Crystal record: V2MoS6 (P42/mnm)

This crystal was derived from V2MoO6 (P42/mnm; itself made from WV2O6 by substitution) by replacing O by S.

Structure relaxed by PBEsol in the program Quantum ESPRESSO.

Computing times, on virtual CPUs of a shared Intel Xeon server
Method | k-points | One run
PBEsol (Quantum ESPRESSO) | 6×6×3 | 2.8 min on 8 CPUs
r2SCAN (VASP) | 6×6×3 | not given
One run is the wall time to compute the 18-atom cell from scratch, at fixed geometry with those k-points, plus any analysis of its bands, orbitals and charges, which differs between methods.

The formation energy's elemental references include the S8 molecule. The density of states is a broadened average over interpolated bands, and can be 20% or more from the value at the Fermi level itself.

The crystal is tetragonal, P42/mnm (No. 136), with a = 5.695 Å, c = 9.522 Å. Its sites are S 4f (0.306, 0.306, 0), 8j (0.286, 0.286, 0.332); V 4e (0, 0, 0.313); Mo 2a (0, 0, 0).

Property | PBEsol
Formation energy (eV/atom) | −0.766
Volume per atom (Å³) | 17.16
Density of states within 0.4 eV of E_F (states/eV per atom) | 0.68

It has no band gap in PBEsol, and the states at the Fermi level are mainly V d, S p and Mo d.